Computed properties of SrCoAl2 (Cmcm)

This crystal was built from SrNiAl2 (Cmcm) by replacing Ni by Co.

Method
Our DFT code relaxed the cell in r2SCAN, with our DFT code's soft PAW datasets, plane waves to 500 eV, Gaussian smearing of 0.1 eV. A copy was also relaxed with the hybrid HSE06 (our DFT code), PBEsol (our DFT code) and the machine-learned potential MACE-MPA-0.

Computing times, on virtual CPUs of a shared AMD EPYC server
Method | k-points | One run
r2SCAN (our DFT code) | 9×9×5 | 67 s on 1 CPU
r2SCAN (VASP) | 9×9×5 | not given
PBEsol (our DFT code) | 9×9×5 | 45 s on 1 CPU
r2SCAN (our DFT code, second run) | 9×9×5 | 53 s on 1 CPU
SCAN+rVV10 (VASP) | 9×9×5 | not given
HSE06 (our DFT code) | 7×7×4 | 53 s on 4 CPUs
MACE-MPA-0 | n/a | under 1 s on 1 CPU
PBEsol+DMFT (w2dynamics) | 10×10×6 | not given
One run is the wall time to compute the 8-atom cell from scratch, at fixed geometry with those k-points, plus any analysis of its bands, orbitals and charges, which differs between methods. DMFT's k-points and times are for primitive cells, which can have fewer atoms, and one run covers its bands and all the iterations of its loop.

The properties listed below are for a state with no moment on Co. HSE06 tends to make a metal's bands too wide and its moments too large, so a GGA is often nearer to measurement. The density of states is a broadened average over interpolated bands, and can be 20% or more from the value at the Fermi level itself.

Structure
The crystal is orthorhombic (Cmcm). Its primitive cell in extended XYZ format, in Å:
8
Lattice="2.0459 -5.7008 0 2.0459 5.7008 0 0 0 7.1299" pbc="T T T"
Al 2.046 -2.152 0.458
Al 2.046 2.152 6.672
Al 2.046 2.152 4.023
Al 2.046 -2.152 3.107
Co 2.046 3.177 1.782
Co 2.046 -3.177 5.347
Sr 2.046 -5.195 1.782
Sr 2.046 5.195 5.347

Stability
At 0 K, PBEsol finds no imaginary vibration at the zone centre.

Properties
Property | r2SCAN | HSE06 | PBEsol | MACE-MPA-0
Formation energy (eV/atom) | −0.245 | −0.126 | −0.284 | −0.293
Volume per atom (Å³) | 20.79 | 20.60 | 20.12 | 20.72
Bulk modulus (GPa) | n/a | n/a | 59 | 56
Density of states at E_F (states/eV per atom) | 0.60 | 0.42 | 0.66 | n/a
Shear modulus (GPa) | n/a | n/a | 38 | 37
Debye temperature from elasticity (K) | n/a | n/a | 369 | 365
Highest phonon at Γ (cm⁻¹) | n/a | n/a | 352 | 311

It has no band gap in r2SCAN. It has none in HSE06 either. Dynamical mean-field theory (PBEsol+DMFT in w2dynamics; U = 7.3 eV and J = 0.88 eV on Co d) describes the paramagnet at 600 K. Such results depend on U and J. The paramagnet is a Fermi liquid. It has a mass enhancement of 1.2 and no large unscreened d moment.